Relaxed structures: Mg2GaPN4

In Mg2GaPN4, a fraction x of the Mg atoms was replaced by Zn. Every composition used one cell of 16 atoms with 4 of these sites, and the atoms and the lattice relaxed.

Mg2GaPN4 (Pmn21), relaxed in HSE06:
{"group": "Pmn2_1", "cell": {"a": 6.137, "b": 5.628, "c": 5.072}, "sites": [["Ga", "2a", 0, 0.6452, 0.5059], ["Mg", "4b", 0.2479, 0.8291, 0.9994], ["N", "2a", 0, 0.3443, 0.3317], ["N", "2a", 0, 0.6069, 0.8881], ["N", "4b", 0.2225, 0.1877, 0.9107], ["P", "2a", 0, 0.3353, 0.0088]]}

Mg2GaPN4 (Pmn21), relaxed in PBEsol:
{"group": "Pmn2_1", "cell": {"a": 6.14, "b": 5.645, "c": 5.083}, "sites": [["Ga", "2a", 0, 0.646, 0.5061], ["Mg", "4b", 0.2479, 0.8291, 0.9996], ["N", "2a", 0, 0.3456, 0.3325], ["N", "2a", 0, 0.6077, 0.8874], ["N", "4b", 0.2229, 0.1868, 0.9104], ["P", "2a", 0, 0.3358, 0.0087]]}

Mg2GaPN4 (Pmn21), relaxed in r2SCAN+D3(BJ)-ATM:
{"group": "Pmn2_1", "cell": {"a": 6.128, "b": 5.619, "c": 5.062}, "sites": [["Ga", "2a", 0, 0.6462, 0.506], ["Mg", "4b", 0.2479, 0.8292, 0.9993], ["N", "2a", 0, 0.3446, 0.3326], ["N", "2a", 0, 0.6078, 0.8882], ["N", "4b", 0.2227, 0.1871, 0.9101], ["P", "2a", 0, 0.3355, 0.0089]]}

Mg3ZnGa2P2N8 (P1), relaxed in PBEsol:
16
Lattice="6.1125 -0.0035 -0.0035 -0.0032 5.6031 0.0022 -0.0029 0.002 5.0893" pbc="T T T"
Ga 3.045 1.986 0.034
Zn 1.511 4.649 0.032
Mg 4.599 4.653 0
P 0.001 1.875 0.052
N 0.004 1.931 1.692
N 3.054 2.189 1.973
N 1.687 4.551 2.055
N 4.422 4.552 2.087
Mg 1.54 0.938 2.549
Mg 4.573 0.955 2.546
Ga 0.007 3.625 2.576
P 3.05 3.723 2.578
N 3.022 3.69 4.233
N 0.014 3.414 4.514
N 1.363 1.023 4.631
N 4.739 1.063 4.625

Mg3ZnGa2P2N8 (P1), relaxed in r2SCAN:
16
Lattice="6.1177 -0.0032 -0.0027 -0.0029 5.5977 0.0014 -0.0023 0.0013 5.0836" pbc="T T T"
Ga 3.049 1.985 0.034
Zn 1.513 4.646 0.03
Mg 4.602 4.648 -0.001
P 0 1.873 0.051
N 0.004 1.925 1.687
N 3.057 2.189 1.973
N 1.691 4.544 2.062
N 4.423 4.545 2.084
Mg 1.541 0.94 2.544
Mg 4.577 0.954 2.542
Ga 0.006 3.619 2.572
P 3.054 3.719 2.578
N 3.032 3.685 4.226
N 0.009 3.407 4.511
N 1.363 1.031 4.624
N 4.747 1.061 4.62

Mg3ZnGa2P2N8 (P1), relaxed in r2SCAN+D3(BJ)-ATM:
16
Lattice="6.1022 -0.0035 -0.0027 -0.0032 5.5841 0.0014 -0.0023 0.0012 5.0708" pbc="T T T"
Ga 3.041 1.978 0.033
Zn 1.508 4.636 0.03
Mg 4.591 4.637 -0.001
P -0.001 1.868 0.051
N 0.004 1.92 1.685
N 3.049 2.182 1.968
N 1.686 4.535 2.056
N 4.413 4.536 2.078
Mg 1.537 0.937 2.538
Mg 4.565 0.951 2.536
Ga 0.006 3.613 2.565
P 3.046 3.711 2.571
N 3.024 3.677 4.217
N 0.009 3.4 4.5
N 1.36 1.027 4.611
N 4.733 1.057 4.608

MgZnGaPN4 (Pc), relaxed in PBEsol:
{"group": "Pc", "cell": {"a": 5.095, "b": 5.563, "c": 7.928, "beta": 129.86}, "sites": [["Ga", "2a", 0.4933, 0.3541, 0.4999], ["Mg", "2a", 0.7512, 0.1657, 0.2528], ["N", "2a", 0.116, 0.3895, 0.5031], ["N", "2a", 0.3145, 0.1829, 0.2245], ["N", "2a", 0.6646, 0.3405, 0.9962], ["N", "2a", 0.8725, 0.1908, 0.7753], ["P", "2a", 0.9918, 0.3343, 0.9999], ["Zn", "2a", 0.2413, 0.1698, 0.7482]]}

MgZnGaPN4 (Pc), relaxed in r2SCAN:
{"group": "Pc", "cell": {"a": 5.091, "b": 5.564, "c": 7.933, "beta": 129.82}, "sites": [["Ga", "2a", 0.4935, 0.3542, 0.5], ["Mg", "2a", 0.7517, 0.1663, 0.2527], ["N", "2a", 0.1149, 0.3904, 0.5022], ["N", "2a", 0.3146, 0.1846, 0.2241], ["N", "2a", 0.666, 0.3408, 0.9972], ["N", "2a", 0.8712, 0.1905, 0.7759], ["P", "2a", 0.9916, 0.3343, 0.9998], ["Zn", "2a", 0.2418, 0.1696, 0.7481]]}

MgZnGaPN4 (Pc), relaxed in r2SCAN+D3(BJ)-ATM:
{"group": "Pc", "cell": {"a": 5.079, "b": 5.551, "c": 7.913, "beta": 129.83}, "sites": [["Ga", "2a", 0.4935, 0.3539, 0.5], ["Mg", "2a", 0.7516, 0.1662, 0.2527], ["N", "2a", 0.1149, 0.3901, 0.5022], ["N", "2a", 0.315, 0.1844, 0.2243], ["N", "2a", 0.6658, 0.3407, 0.9972], ["N", "2a", 0.8712, 0.1903, 0.7757], ["P", "2a", 0.9916, 0.3342, 0.9998], ["Zn", "2a", 0.2417, 0.1694, 0.748]]}

MgZn3Ga2P2N8 (P1), relaxed in PBEsol:
16
Lattice="6.0764 -0.0005 0.0033 -0.0004 5.5138 0.0037 0.0028 0.0034 5.0966" pbc="T T T"
P 0.003 1.834 0.049
Ga 3.029 1.95 0.04
Zn 1.503 4.592 0.043
Zn 4.57 4.582 0.041
N 0.027 1.876 1.692
N 3.019 2.142 1.978
N 1.673 4.511 2.061
N 4.407 4.463 2.056
Zn 1.532 0.93 2.591
Mg 4.545 0.918 2.565
Ga 0.011 3.574 2.582
P 3.037 3.677 2.582
N 3.036 3.66 4.24
N 0.003 3.378 4.52
N 1.369 1.02 4.606
N 4.711 1.025 4.637

MgZn3Ga2P2N8 (P1), relaxed in r2SCAN:
16
Lattice="6.0828 -0.0006 0.0026 -0.0005 5.5229 0.0027 0.0022 0.0024 5.0949" pbc="T T T"
P 0.002 1.838 0.049
Ga 3.033 1.954 0.038
Zn 1.504 4.6 0.038
Zn 4.575 4.591 0.037
N 0.021 1.881 1.687
N 3.028 2.151 1.976
N 1.677 4.508 2.066
N 4.408 4.471 2.063
Zn 1.534 0.931 2.586
Mg 4.55 0.922 2.56
Ga 0.009 3.577 2.58
P 3.041 3.681 2.583
N 3.039 3.658 4.234
N 0.002 3.375 4.517
N 1.367 1.028 4.611
N 4.718 1.032 4.633

MgZn3Ga2P2N8 (P1), relaxed in r2SCAN+D3(BJ)-ATM:
16
Lattice="6.0679 -0.0007 0.0026 -0.0006 5.5099 0.0026 0.0022 0.0024 5.0835" pbc="T T T"
P 0.002 1.834 0.049
Ga 3.026 1.948 0.038
Zn 1.5 4.589 0.038
Zn 4.564 4.581 0.038
N 0.021 1.876 1.685
N 3.021 2.144 1.971
N 1.672 4.498 2.061
N 4.398 4.462 2.058
Zn 1.53 0.928 2.58
Mg 4.538 0.919 2.555
Ga 0.009 3.57 2.574
P 3.034 3.673 2.577
N 3.032 3.65 4.226
N 0.002 3.368 4.507
N 1.365 1.024 4.6
N 4.705 1.028 4.621

Zn2GaPN4 (Pmn21), relaxed in PBEsol:
{"group": "Pmn2_1", "cell": {"a": 6.068, "b": 5.466, "c": 5.098}, "sites": [["Ga", "2a", 0, 0.6483, 0.5067], ["N", "2a", 0, 0.3366, 0.3312], ["N", "2a", 0, 0.6132, 0.8866], ["N", "4b", 0.2254, 0.1845, 0.9031], ["P", "2a", 0, 0.3317, 0.0073], ["Zn", "4b", 0.2479, 0.8321, 0.0083]]}

Zn2GaPN4 (Pmn21), relaxed in r2SCAN:
{"group": "Pmn2_1", "cell": {"a": 6.074, "b": 5.483, "c": 5.099}, "sites": [["Ga", "2a", 0, 0.6478, 0.5066], ["N", "2a", 0, 0.3377, 0.3303], ["N", "2a", 0, 0.6116, 0.8863], ["N", "4b", 0.2249, 0.1858, 0.9044], ["P", "2a", 0, 0.3321, 0.0076], ["Zn", "4b", 0.2478, 0.8324, 0.0076]]}

Zn2GaPN4 (Pmn21), relaxed in r2SCAN+D3(BJ)-ATM:
{"group": "Pmn2_1", "cell": {"a": 6.06, "b": 5.47, "c": 5.088}, "sites": [["Ga", "2a", 0, 0.648, 0.5066], ["N", "2a", 0, 0.3376, 0.3305], ["N", "2a", 0, 0.6119, 0.8863], ["N", "4b", 0.2251, 0.1856, 0.9042], ["P", "2a", 0, 0.3321, 0.0076], ["Zn", "4b", 0.2478, 0.8325, 0.0077]]}
